Relaxed structures: In2Ga2AsP3

One point defect at a time was put into In2Ga2AsP3: As vacancy; In vacancy (next to 1 As and 3 P). The perfect cell has 32 atoms. Its lattice was held, and the atoms relaxed.

In2Ga2AsP3 (R3m), relaxed in RPBE (SIESTA):
{"group": "R3m", "cell": {"a": 4.156, "c": 40.924}, "sites": [["As", "3a", 0, 0, 0.1883], ["Ga", "3a", 0, 0, 0.0027], ["Ga", "3a", 0, 0, 0.7468], ["In", "3a", 0, 0, 0.2541], ["In", "3a", 0, 0, 0.4954], ["P", "3a", 0, 0, 0.4317], ["P", "3a", 0, 0, 0.6875], ["P", "3a", 0, 0, 0.9435]]}

A neutral As vacancy in In2Ga2AsP3 (R3m), 32-atom cell, relaxed in PBE (Quantum ESPRESSO):
{"group": "R3m", "cell": {"a": 8.176, "c": 40.307}, "sites": [["As", "9b", 0.1727, 0.3454, 0.5197], ["Ga", "3a", 0, 0, 0.0025], ["Ga", "3a", 0, 0, 0.7489], ["Ga", "9b", 0.1671, 0.3342, 0.3361], ["Ga", "9b", 0.1671, 0.3343, 0.08], ["In", "3a", 0, 0, 0.2601], ["In", "3a", 0, 0, 0.4973], ["In", "9b", 0.1689, 0.3378, 0.5851], ["In", "9b", 0.1916, 0.3831, 0.83], ["P", "3a", 0, 0, 0.4323], ["P", "3a", 0, 0, 0.6882], ["P", "3a", 0, 0, 0.9434], ["P", "9b", 0.1669, 0.3338, 0.0204], ["P", "9b", 0.1687, 0.3374, 0.7654], ["P", "9b", 0.1707, 0.3414, 0.2762]]}

A neutral As vacancy in In2Ga2AsP3 (R3m), 32-atom cell, relaxed in RPBE (SIESTA):
{"group": "R3m", "cell": {"a": 8.311, "c": 40.924}, "sites": [["As", "9b", 0.1721, 0.3442, 0.5197], ["Ga", "3a", 0, 0, 0.0025], ["Ga", "3a", 0, 0, 0.7488], ["Ga", "9b", 0.1671, 0.3343, 0.3363], ["Ga", "9b", 0.1672, 0.3343, 0.08], ["In", "3a", 0, 0, 0.2613], ["In", "3a", 0, 0, 0.4971], ["In", "9b", 0.169, 0.3381, 0.5851], ["In", "9b", 0.1903, 0.3806, 0.8298], ["P", "3a", 0, 0, 0.4323], ["P", "3a", 0, 0, 0.6881], ["P", "3a", 0, 0, 0.9432], ["P", "9b", 0.1668, 0.3337, 0.0205], ["P", "9b", 0.1686, 0.3372, 0.7652], ["P", "9b", 0.171, 0.342, 0.2762]]}

A neutral In vacancy (next to 1 As and 3 P) in In2Ga2AsP3 (R3m), 32-atom cell, spin-polarized, relaxed in PBE (Quantum ESPRESSO):
{"group": "R3m", "cell": {"a": 8.176, "c": 40.307}, "sites": [["As", "3a", 0, 0, 0.1979], ["As", "9b", 0.1695, 0.339, 0.5227], ["Ga", "3a", 0, 0, 0.0024], ["Ga", "3a", 0, 0, 0.7459], ["Ga", "9b", 0.0017, 0.5008, 0.0005], ["Ga", "9b", 0.1667, 0.3334, 0.0793], ["In", "3a", 0, 0, 0.4953], ["In", "9b", 0.0095, 0.5048, 0.2568], ["In", "9b", 0.1773, 0.3546, 0.8283], ["P", "3a", 0, 0, 0.4315], ["P", "3a", 0, 0, 0.6862], ["P", "3a", 0, 0, 0.9433], ["P", "9b", 0.0336, 0.5168, 0.9419], ["P", "9b", 0.167, 0.334, 0.0203], ["P", "9b", 0.167, 0.334, 0.7646]]}

A neutral In vacancy (next to 1 As and 3 P) in In2Ga2AsP3 (R3m), 32-atom cell, spin-polarized, relaxed in RPBE (SIESTA):
{"group": "R3m", "cell": {"a": 8.311, "c": 40.924}, "sites": [["As", "3a", 0, 0, 0.1971], ["As", "9b", 0.1693, 0.3386, 0.5225], ["Ga", "3a", 0, 0, 0.0025], ["Ga", "3a", 0, 0, 0.746], ["Ga", "9b", 0.0009, 0.5005, 0.0007], ["Ga", "9b", 0.1667, 0.3334, 0.0793], ["In", "3a", 0, 0, 0.4954], ["In", "9b", 0.0081, 0.504, 0.2566], ["In", "9b", 0.1767, 0.3534, 0.8282], ["P", "3a", 0, 0, 0.4316], ["P", "3a", 0, 0, 0.6866], ["P", "3a", 0, 0, 0.9433], ["P", "9b", 0.0275, 0.5137, 0.9422], ["P", "9b", 0.167, 0.3339, 0.7647], ["P", "9b", 0.167, 0.334, 0.0203]]}
